Relaxed structures: Nb4Mo5

In Nb4Mo5, one Nb atom in 12 was replaced by V, Zr or Hf. All runs used one cell of 27 atoms, in which the atoms and the lattice relaxed.

Nb4Mo5 (I4/mmm), relaxed in HSE06:
{"group": "I4/mmm", "cell": {"a": 9.615, "c": 3.181}, "sites": [["Mo", "2a", 0, 0, 0], ["Mo", "8h", 0.1657, 0.1657, 0.5], ["Nb", "8i", 0, 0.3259, 0]]}

V substituting for Nb in Nb4Mo5 (I4/mmm), 1 in 12, relaxed in r2SCAN:
{"group": "Imm2", "cell": {"a": 9.566, "b": 9.62, "c": 9.628}, "sites": [["Mo", "2a", 0, 0, 0.3357], ["Mo", "4c", 0.1668, 0.5, 0.8337], ["Mo", "4d", 0, 0.3325, 0.6675], ["Mo", "4d", 0, 0.3342, 0.9989], ["Mo", "8e", 0.1647, 0.1639, 0.5007], ["Mo", "8e", 0.1668, 0.1659, 0.1677], ["Nb", "2a", 0, 0, 0.0059], ["Nb", "4c", 0.1669, 0.5, 0.5067], ["Nb", "4c", 0.1686, 0.5, 0.1603], ["Nb", "4d", 0, 0.3266, 0.3333], ["Nb", "8e", 0.1649, 0.1715, 0.8316], ["V", "2a", 0, 0, 0.6573]]}

V substituting for Nb in Nb4Mo5 (I4/mmm), 1 in 12, relaxed in PBEsol:
{"group": "Imm2", "cell": {"a": 9.507, "b": 9.541, "c": 9.548}, "sites": [["Mo", "2b", 0, 0.5, 0.3356], ["Mo", "4c", 0.1668, 0, 0.8337], ["Mo", "4d", 0, 0.1657, 0.999], ["Mo", "4d", 0, 0.1674, 0.6675], ["Mo", "8e", 0.1647, 0.3361, 0.5007], ["Mo", "8e", 0.1668, 0.3341, 0.1677], ["Nb", "2b", 0, 0.5, 0.0051], ["Nb", "4c", 0.1668, 0, 0.5061], ["Nb", "4c", 0.1685, 0, 0.1609], ["Nb", "4d", 0, 0.1727, 0.3333], ["Nb", "8e", 0.1651, 0.3289, 0.8317], ["V", "2b", 0, 0.5, 0.658]]}

V substituting for Nb in Nb4Mo5 (I4/mmm), 1 in 12, relaxed in HSE06:
{"group": "Imm2", "cell": {"a": 9.512, "b": 9.577, "c": 9.586}, "sites": [["Mo", "2b", 0, 0.5, 0.3357], ["Mo", "4c", 0.1669, 0, 0.8337], ["Mo", "4d", 0, 0.1659, 0.9989], ["Mo", "4d", 0, 0.1673, 0.6676], ["Mo", "8e", 0.1645, 0.3364, 0.5009], ["Mo", "8e", 0.1669, 0.3341, 0.1677], ["Nb", "2b", 0, 0.5, 0.0068], ["Nb", "4c", 0.167, 0, 0.5074], ["Nb", "4c", 0.1684, 0, 0.1596], ["Nb", "4d", 0, 0.1741, 0.3334], ["Nb", "8e", 0.1647, 0.3281, 0.8313], ["V", "2b", 0, 0.5, 0.6563]]}

Zr substituting for Nb in Nb4Mo5 (I4/mmm), 1 in 12, relaxed in r2SCAN:
{"group": "Imm2", "cell": {"a": 9.621, "b": 9.684, "c": 9.672}, "sites": [["Mo", "2a", 0, 0, 0.3323], ["Mo", "4c", 0.1665, 0.5, 0.8333], ["Mo", "4d", 0, 0.3346, 0.9992], ["Mo", "4d", 0, 0.3355, 0.6673], ["Mo", "8e", 0.1664, 0.1655, 0.1676], ["Mo", "8e", 0.1687, 0.1678, 0.4971], ["Nb", "2a", 0, 0, 0.008], ["Nb", "4c", 0.1659, 0.5, 0.1599], ["Nb", "4c", 0.1665, 0.5, 0.507], ["Nb", "4d", 0, 0.3266, 0.3331], ["Nb", "8e", 0.1685, 0.1761, 0.8353], ["Zr", "2a", 0, 0, 0.6603]]}

Zr substituting for Nb in Nb4Mo5 (I4/mmm), 1 in 12, relaxed in PBEsol:
{"group": "Imm2", "cell": {"a": 9.552, "b": 9.606, "c": 9.595}, "sites": [["Mo", "2a", 0, 0, 0.3323], ["Mo", "4c", 0.1665, 0.5, 0.8333], ["Mo", "4d", 0, 0.3346, 0.9993], ["Mo", "4d", 0, 0.3354, 0.6673], ["Mo", "8e", 0.1665, 0.1656, 0.1676], ["Mo", "8e", 0.1685, 0.1676, 0.4973], ["Nb", "2a", 0, 0, 0.0073], ["Nb", "4c", 0.1659, 0.5, 0.1605], ["Nb", "4c", 0.1666, 0.5, 0.5064], ["Nb", "4d", 0, 0.3271, 0.3332], ["Nb", "8e", 0.1682, 0.1752, 0.8351], ["Zr", "2a", 0, 0, 0.6609]]}

Zr substituting for Nb in Nb4Mo5 (I4/mmm), 1 in 12, relaxed in HSE06:
{"group": "Imm2", "cell": {"a": 9.568, "b": 9.644, "c": 9.631}, "sites": [["Mo", "2a", 0, 0, 0.3323], ["Mo", "4c", 0.1664, 0.5, 0.8332], ["Mo", "4d", 0, 0.3347, 0.9992], ["Mo", "4d", 0, 0.3356, 0.6672], ["Mo", "8e", 0.1664, 0.1655, 0.1676], ["Mo", "8e", 0.1688, 0.1679, 0.4969], ["Nb", "2a", 0, 0, 0.009], ["Nb", "4c", 0.1659, 0.5, 0.1591], ["Nb", "4c", 0.1664, 0.5, 0.5078], ["Nb", "4d", 0, 0.3259, 0.333], ["Nb", "8e", 0.1686, 0.1773, 0.8355], ["Zr", "2a", 0, 0, 0.6595]]}

Hf substituting for Nb in Nb4Mo5 (I4/mmm), 1 in 12, relaxed in r2SCAN:
{"group": "Imm2", "cell": {"a": 9.616, "b": 9.678, "c": 9.669}, "sites": [["Hf", "2a", 0, 0, 0.6599], ["Mo", "2a", 0, 0, 0.3334], ["Mo", "4c", 0.1664, 0.5, 0.8333], ["Mo", "4d", 0, 0.3347, 0.6672], ["Mo", "4d", 0, 0.3348, 0.9993], ["Mo", "8e", 0.1663, 0.1655, 0.1675], ["Mo", "8e", 0.1685, 0.1677, 0.4971], ["Nb", "2a", 0, 0, 0.0075], ["Nb", "4c", 0.1663, 0.5, 0.5072], ["Nb", "4c", 0.1668, 0.5, 0.1599], ["Nb", "4d", 0, 0.3267, 0.3329], ["Nb", "8e", 0.1683, 0.176, 0.8352]]}

Hf substituting for Nb in Nb4Mo5 (I4/mmm), 1 in 12, relaxed in PBEsol:
{"group": "Imm2", "cell": {"a": 9.548, "b": 9.601, "c": 9.591}, "sites": [["Hf", "2a", 0, 0, 0.6605], ["Mo", "2a", 0, 0, 0.3333], ["Mo", "4c", 0.1665, 0.5, 0.8333], ["Mo", "4d", 0, 0.3347, 0.6673], ["Mo", "4d", 0, 0.3347, 0.9993], ["Mo", "8e", 0.1664, 0.1656, 0.1675], ["Mo", "8e", 0.1684, 0.1675, 0.4973], ["Nb", "2a", 0, 0, 0.0067], ["Nb", "4c", 0.1665, 0.5, 0.5065], ["Nb", "4c", 0.1667, 0.5, 0.1606], ["Nb", "4d", 0, 0.3273, 0.333], ["Nb", "8e", 0.1682, 0.1751, 0.835]]}

Hf substituting for Nb in Nb4Mo5 (I4/mmm), 1 in 12, relaxed in HSE06:
{"group": "Imm2", "cell": {"a": 9.566, "b": 9.641, "c": 9.63}, "sites": [["Hf", "2b", 0, 0.5, 0.6593], ["Mo", "2b", 0, 0.5, 0.3333], ["Mo", "4c", 0.1663, 0, 0.8332], ["Mo", "4d", 0, 0.165, 0.6672], ["Mo", "4d", 0, 0.1652, 0.9993], ["Mo", "8e", 0.1663, 0.3346, 0.1675], ["Mo", "8e", 0.1688, 0.332, 0.4969], ["Nb", "2b", 0, 0.5, 0.0087], ["Nb", "4c", 0.1662, 0, 0.508], ["Nb", "4c", 0.1667, 0, 0.1591], ["Nb", "4d", 0, 0.174, 0.3328], ["Nb", "8e", 0.1686, 0.3227, 0.8355]]}
